Pb2HfNbO6 (P4/mmm)

This crystal was built from Ba2HfTiO6 (P4mm; itself made from BaTiO3 by substitution) by replacing Ti by Zr, then replacing Zr by Nb, then replacing Ba by Pb.

How was it computed?
PBEsol: plane-wave DFT, gave the structure
SevenNet-0: machine-learned potential, relaxed for itself

Computing times, on virtual CPUs of a shared Intel Xeon (Granite Rapids) server
Method | k-points | One run
PBEsol | 8×8×4 | 26 s on 1 CPU
r2SCAN | 8×8×4 | 40 s on 1 CPU
SevenNet-0 | n/a | under 1 s on 1 CPU
One run is the wall time to compute the 10-atom cell from scratch, at fixed geometry with those k-points, plus any analysis of its bands, orbitals and charges, which differs between methods.

A machine-learned potential finds that this structure, once disturbed, distorts and gains at least 12 meV per atom. The density of states is a broadened average over interpolated bands, and can be 20% or more from the value at the Fermi level itself.

Where are the atoms?
The crystal is tetragonal (P4/mmm). Its primitive cell in POSCAR format:
Pb2HfNbO6
1.0
4.0785 0 0
0 4.0785 0
0 0 8.1692
O Nb Pb Hf
6 1 2 1
Direct
0 0.5 0.036
0.5 0 0.036
0 0 0.2907
0 0.5 0.536
0.5 0 0.536
0 0 0.7813
0 0 0.536
0.5 0.5 0.2844
0.5 0.5 0.7876
0 0 0.036

What does the calculation predict?
Property | Method and value
Formation energy (eV/atom) | PBEsol gives −2.275, SevenNet-0 gives −2.257
Volume per atom (Å³) | PBEsol gives 13.59, SevenNet-0 gives 14.15
Density of states at E_F (states/eV per atom) | PBEsol gives 0.41
Highest phonon at Γ (cm⁻¹) | PBEsol gives 685, SevenNet-0 gives 606

It has no band gap in PBEsol.

What is known of its stability?
At 0 K, PBEsol finds it unstable, with imaginary vibration at the zone centre (down to 72i cm⁻¹).